Crystal record: Ta4W2Ti3 (P-3m1)

Ta4W2Ti3 was modelled from Ta4W2Mo3 (P-3m1) by replacing Mo by Ti.

How was it computed?
Our DFT code relaxed the cell in r2SCAN, with our DFT code's soft PAW datasets, plane waves to 500 eV, Gaussian smearing of 0.1 eV. A copy was also relaxed with PBEsol (our DFT code).

Computing times, on virtual CPUs of a shared AMD EPYC server
Method | k-points | One run
r2SCAN (our DFT code) | 9×9×4 | 50 s on 1 CPU
PBEsol (our DFT code) | 9×9×4 | 31 s on 1 CPU
MS0 (VASP) | 9×9×4 | not given
r2SCAN+SOC (our DFT code) | 9×9×4 | 66 s on 2 CPUs
HSE06 (our DFT code) | 9×9×4 | 59 s on 8 CPUs
HSE03 (our DFT code) | 9×9×4 | 52 s on 8 CPUs
One run is the wall time to compute the 9-atom cell from scratch, at fixed geometry with those k-points, plus any analysis of its bands, orbitals and charges, which differs between methods.

The resistivity is only the part that phonons cause in a perfect, ordered crystal, by the Boltzmann equation with harmonic phonons and no thermal expansion. In tests, half of 74 compounds measured 1.1 to 2 times r2SCAN's value, or 1.2 to 2.1 times PBEsol's, in part from their defects. A quarter measured more, carbides often several times as much, and a few about a third less than was computed. Spin-orbit coupling is left out, and can matter with Ta or W: in tests with Ta, W, Re, Ir and Pt, leaving it out put the resistivity 4 to 36% low. With a mean free path under about 3 nm a real metal's resistivity begins to saturate. That is left out, and may be why PBEsol puts titanium's and vanadium's about 25% high. Vanadium's is 60% high in r2SCAN, which makes its coupling too strong. The mean over directions is the inverse of the mean conductivity, and is near a polycrystal's value.

What does the calculation predict?
Method | Formation energy (eV/atom) | Volume per atom (Å³) | Resistivity from phonons at 300 K (mean over directions), in μΩ cm | Bulk modulus (GPa)
r2SCAN | −0.006 | 17.09 | 48.2 | n/a
PBEsol | −0.014 | 16.66 | 41.9 | 196

It has no band gap in r2SCAN, and the states at the Fermi level are mainly Ti d and Ta d. It has none in HSE06 or HSE03 either. The machine-learned potential PET-MAD-S 1.6 disagrees on the bulk modulus, giving 139 GPa.

What is known of its stability?
At 0 K, r2SCAN finds no imaginary vibration in a supercell of 162 atoms.

Where are the atoms?
data_Ta4W2Ti3
_symmetry_space_group_name_H-M 'P-3m1'
_symmetry_Int_Tables_number 164
_cell_length_a 4.593
_cell_length_b 4.593
_cell_length_c 8.421
_cell_angle_alpha 90
_cell_angle_beta 90
_cell_angle_gamma 120
loop_
_atom_site_label
_atom_site_fract_x
_atom_site_fract_y
_atom_site_fract_z
Ti1 0 0 0
Ti2 0.3333 0.6667 0.4612
Ta1 0 0 0.3321
Ta2 0.3333 0.6667 0.1123
W1 0.6667 0.3333 0.216